Relaxed structures: RbO

Films of RbO with (100) faces were cut to different thicknesses. Each has the bulk's composition, and bare surfaces. The in-plane lattice was held at the bulk's, and all atoms relaxed.

RbO (Immm), relaxed in PBE (CP2K):
{"group": "Immm", "cell": {"a": 4.302, "b": 6.103, "c": 7.248}, "sites": [["O", "4g", 0, 0.3737, 0], ["Rb", "4i", 0, 0, 0.2597]]}

The (100) surface of RbO (Immm), 4.2 Å film, relaxed in r2SCAN (VASP):
8
Lattice="5.9935 0 0 0 7.0757 0 0 0 15.0837" pbc="T T F"
Rb 2.996 1.885 6.48
Rb 2.996 5.191 6.48
O 0.759 3.538 6.886
O 5.233 3.538 6.886
O 2.237 0 8.197
O 3.756 0 8.197
Rb -0.001 1.653 8.603
Rb -0.001 5.422 8.603

The (100) surface of RbO (Immm), 4.2 Å film, relaxed in PBEsol (VASP):
8
Lattice="5.9316 0 0 0 7.0203 0 0 0 15.0837" pbc="T T F"
Rb 2.965 1.872 6.487
Rb 2.965 5.149 6.487
O 0.751 3.51 6.902
O 5.179 3.51 6.902
O 2.214 0 8.181
O 3.717 0 8.181
Rb -0.001 1.638 8.596
Rb -0.001 5.382 8.596

The (100) surface of RbO (Immm), 4.2 Å film, relaxed in PBE (CP2K):
8
Lattice="6.1099 0 0 0 7.2434 0 0 0 15.0837" pbc="T T F"
Rb 3.054 1.93 6.449
Rb 3.054 5.313 6.449
O 0.769 3.622 6.917
O 5.339 3.622 6.917
O 2.284 0 8.166
O 3.824 0 8.166
Rb -0.001 1.691 8.634
Rb -0.001 5.552 8.634

The (100) surface of RbO (Immm), 6.2 Å film, relaxed in r2SCAN (VASP):
12
Lattice="5.9935 0 0 0 7.0757 0 0 0 17.1669" pbc="T T F"
Rb 2.996 1.843 6.564
O 0.76 3.538 6.62
O 5.232 3.538 6.62
Rb 2.996 5.233 6.564
O 2.239 0 8.583
O 3.753 0 8.583
Rb 5.993 1.783 8.583
Rb 5.993 5.293 8.583
O 0.76 3.538 10.547
O 5.232 3.538 10.547
Rb 2.996 1.843 10.603
Rb 2.996 5.233 10.603

The (100) surface of RbO (Immm), 6.2 Å film, relaxed in PBEsol (VASP):
12
Lattice="5.9316 0 0 0 7.0203 0 0 0 17.1669" pbc="T T F"
Rb 2.965 1.827 6.577
O 0.751 3.51 6.628
O 5.179 3.51 6.628
Rb 2.965 5.193 6.577
O 2.215 0 8.583
O 3.715 0 8.583
Rb 5.931 1.774 8.583
Rb 5.931 5.246 8.583
O 0.751 3.51 10.539
O 5.179 3.51 10.539
Rb 2.965 1.827 10.59
Rb 2.965 5.193 10.59

The (100) surface of RbO (Immm), 6.2 Å film, relaxed in PBE (CP2K):
12
Lattice="6.1099 0 0 0 7.2434 0 0 0 17.1669" pbc="T T F"
Rb 3.054 1.874 6.503
Rb 3.054 5.369 6.503
O 0.769 3.622 6.586
O 5.34 3.622 6.586
O 2.286 0 8.583
O 3.823 0 8.583
Rb 6.109 1.835 8.583
Rb 6.109 5.408 8.583
O 0.769 3.622 10.581
O 5.34 3.622 10.581
Rb 3.054 1.874 10.663
Rb 3.054 5.369 10.663

The (100) surface of RbO (Immm), 8.3 Å film, relaxed in r2SCAN (VASP):
16
Lattice="5.9935 0 0 0 7.0757 0 0 0 19.2502" pbc="T T F"
Rb 2.996 1.854 6.505
Rb 2.996 5.222 6.505
O 0.76 3.538 6.754
O 5.233 3.538 6.754
O 2.237 0 8.385
O 3.755 0 8.385
Rb 5.993 1.791 8.686
Rb 5.993 5.284 8.686
Rb 2.996 1.746 10.564
Rb 2.996 5.329 10.564
O 0.758 3.538 10.865
O 5.234 3.538 10.865
O 2.235 0 12.496
O 3.756 0 12.496
Rb 5.992 1.684 12.745
Rb 5.992 5.392 12.745

The (100) surface of RbO (Immm), 8.3 Å film, relaxed in PBEsol (VASP):
16
Lattice="5.9316 0 0 0 7.0203 0 0 0 19.2502" pbc="T T F"
Rb 2.965 1.838 6.522
Rb 2.965 5.182 6.522
O 0.75 3.51 6.759
O 5.179 3.51 6.759
O 2.213 0 8.387
O 3.716 0 8.387
Rb 5.931 1.786 8.684
Rb 5.931 5.234 8.684
Rb 2.965 1.724 10.566
Rb 2.965 5.296 10.566
O 0.751 3.51 10.863
O 5.179 3.51 10.863
O 2.214 0 12.491
O 3.717 0 12.491
Rb 5.931 1.672 12.728
Rb 5.931 5.348 12.728

The (100) surface of RbO (Immm), 8.3 Å film, relaxed in PBE (CP2K):
16
Lattice="6.1099 0 0 0 7.2434 0 0 0 19.2502" pbc="T T F"
Rb 3.054 1.885 6.418
Rb 3.054 5.358 6.418
O 0.769 3.622 6.685
O 5.339 3.622 6.685
O 2.284 0 8.341
O 3.825 0 8.341
Rb 6.109 1.853 8.648
Rb 6.109 5.391 8.648
Rb 3.054 1.769 10.602
Rb 3.054 5.474 10.602
O 0.769 3.622 10.91
O 5.338 3.622 10.91
O 2.284 0 12.566
O 3.824 0 12.565
Rb 6.109 1.736 12.833
Rb 6.109 5.507 12.833

The (100) surface of RbO (Immm), 10.4 Å film, relaxed in r2SCAN (VASP):
20
Lattice="5.9935 0 0 0 7.0757 0 0 0 21.3334" pbc="T T F"
Rb 2.996 1.847 6.525
Rb 2.996 5.229 6.525
O 0.76 3.538 6.645
O 5.232 3.538 6.645
O 2.238 0 8.479
O 3.753 0 8.479
Rb 5.993 1.793 8.592
Rb 5.993 5.282 8.592
Rb 2.996 1.708 10.667
O 0.759 3.538 10.667
O 5.232 3.538 10.667
Rb 2.996 5.368 10.667
Rb 5.992 1.793 12.741
Rb 5.992 5.282 12.741
O 2.238 0 12.855
O 3.753 0 12.855
O 0.759 3.538 14.688
O 5.232 3.538 14.688
Rb 2.996 1.847 14.808
Rb 2.996 5.229 14.808

The (100) surface of RbO (Immm), 10.4 Å film, relaxed in PBEsol (VASP):
20
Lattice="5.9316 0 0 0 7.0203 0 0 0 21.3334" pbc="T T F"
Rb 2.964 1.832 6.558
Rb 2.964 5.188 6.558
O 0.75 3.51 6.675
O 5.178 3.51 6.675
O 2.214 0 8.491
O 3.715 0 8.491
Rb 5.93 1.783 8.608
Rb 5.93 5.237 8.608
Rb 2.965 1.689 10.667
O 0.751 3.51 10.667
O 5.178 3.51 10.667
Rb 2.965 5.331 10.667
Rb -0.001 1.783 12.726
Rb -0.001 5.237 12.726
O 2.215 0 12.843
O 3.716 0 12.842
O 0.751 3.51 14.659
O 5.18 3.51 14.659
Rb 2.965 1.832 14.776
Rb 2.965 5.188 14.776

The (100) surface of RbO (Immm), 10.4 Å film, relaxed in PBE (CP2K):
20
Lattice="6.1099 0 0 0 7.2434 0 0 0 21.3334" pbc="T T F"
Rb 3.055 1.88 6.424
Rb 3.055 5.364 6.424
O 0.771 3.622 6.567
O 5.34 3.622 6.567
O 2.285 0 8.424
O 3.824 0 8.424
Rb 0 1.851 8.545
Rb 0 5.392 8.545
Rb 3.054 1.73 10.667
O 0.771 3.622 10.667
O 5.337 3.622 10.667
Rb 3.054 5.513 10.667
Rb 6.108 1.851 12.788
Rb 6.108 5.392 12.788
O 2.284 0 12.909
O 3.823 0 12.909
O 0.768 3.622 14.767
O 5.337 3.622 14.766
Rb 3.053 1.88 14.91
Rb 3.053 5.364 14.91
